Relaxed structures: CuInF4

Shear strain was applied to CuInF4 between [010] and [100]. The strain is the decrease of the right angle between them, in hundredths of a radian. Indices refer to the conventional cell of the ordered crystal (Cmmm). Only the atoms relaxed in the strained cells.

CuInF4 (Cmmm), spin-polarized, unstable to distortion according to a learned potential, relaxed in PBE:
{"group": "Cmmm", "cell": {"a": 6.918, "b": 7.541, "c": 3.374}, "sites": [["Cu", "2a", 0, 0, 0], ["F", "4h", 0.1936, 0, 0.5], ["F", "4i", 0, 0.3176, 0], ["In", "2c", 0, 0.5, 0.5]]}

CuInF4 (Cmmm), +1.8% shear strain between [010] and [100], spin-polarized, relaxed in PBE:
{"group": "P2/m", "cell": {"a": 5.071, "b": 3.374, "c": 5.162, "beta": 94.93}, "sites": [["Cu", "1a", 0, 0, 0], ["F", "2m", 0.3153, 0, 0.6802], ["F", "2n", 0.1937, 0.5, 0.1936], ["In", "1h", 0.5, 0.5, 0.5]]}

CuInF4 (Cmmm), +3.6% shear strain between [010] and [100], spin-polarized, relaxed in PBE:
{"group": "P2/m", "cell": {"a": 5.025, "b": 3.374, "c": 5.208, "beta": 94.93}, "sites": [["Cu", "1a", 0, 0, 0], ["F", "2m", 0.3128, 0, 0.6777], ["F", "2n", 0.1942, 0.5, 0.1932], ["In", "1h", 0.5, 0.5, 0.5]]}

CuInF4 (Cmmm), +5.4% shear strain between [010] and [100], spin-polarized, relaxed in PBE:
{"group": "P2/m", "cell": {"a": 4.979, "b": 3.374, "c": 5.254, "beta": 94.93}, "sites": [["Cu", "1a", 0, 0, 0], ["F", "2m", 0.3103, 0, 0.6753], ["F", "2n", 0.1946, 0.5, 0.1929], ["In", "1h", 0.5, 0.5, 0.5]]}
